Relaxed structures: BaCaTiO4

Biaxial strain was applied to BaCaTiO4 in the (100) plane. Positive strain is tensile. The atoms and the rest of the lattice relaxed, so that the only stress is the imposed one.

BaCaTiO4 (I4mm), -0.8% biaxial strain in the (100) plane, relaxed in PBEsol (VASP):
{"group": "Imm2", "cell": {"a": 3.877, "b": 3.929, "c": 12.585}, "sites": [["Ba", "2a", 0, 0, 0.3509], ["Ca", "2a", 0, 0, 0.6386], ["O", "2a", 0, 0, 0.1537], ["O", "2a", 0, 0, 0.8387], ["O", "2b", 0, 0.5, 0.0079], ["O", "2b", 0, 0.5, 0.5068], ["Ti", "2a", 0, 0, 0.0033]]}

BaCaTiO4 (I4mm), +0.8% biaxial strain in the (100) plane, relaxed in PBEsol (VASP):
{"group": "Imm2", "cell": {"a": 3.89, "b": 3.939, "c": 12.788}, "sites": [["Ba", "2a", 0, 0, 0.6499], ["Ca", "2a", 0, 0, 0.3651], ["O", "2a", 0, 0, 0.1568], ["O", "2a", 0, 0, 0.8469], ["O", "2b", 0, 0.5, 0.4926], ["O", "2b", 0, 0.5, 0.9918], ["Ti", "2a", 0, 0, 0.9968]]}

BaCaTiO4 (I4mm), +1.6% biaxial strain in the (100) plane, relaxed in PBEsol (VASP):
{"group": "Imm2", "cell": {"a": 3.874, "b": 3.971, "c": 12.889}, "sites": [["Ba", "2a", 0, 0, 0.6504], ["Ca", "2a", 0, 0, 0.3677], ["O", "2a", 0, 0, 0.154], ["O", "2a", 0, 0, 0.8471], ["O", "2b", 0, 0.5, 0.4926], ["O", "2b", 0, 0.5, 0.9913], ["Ti", "2a", 0, 0, 0.9969]]}

BaCaTiO4 (I4mm), +1.6% biaxial strain in the (100) plane, other dimensions held, relaxed in PBEsol (VASP):
{"group": "Imm2", "cell": {"a": 3.908, "b": 3.971, "c": 12.889}, "sites": [["Ba", "2a", 0, 0, 0.6502], ["Ca", "2a", 0, 0, 0.3686], ["O", "2a", 0, 0, 0.1534], ["O", "2a", 0, 0, 0.8472], ["O", "2b", 0, 0.5, 0.4923], ["O", "2b", 0, 0.5, 0.9915], ["Ti", "2a", 0, 0, 0.9968]]}
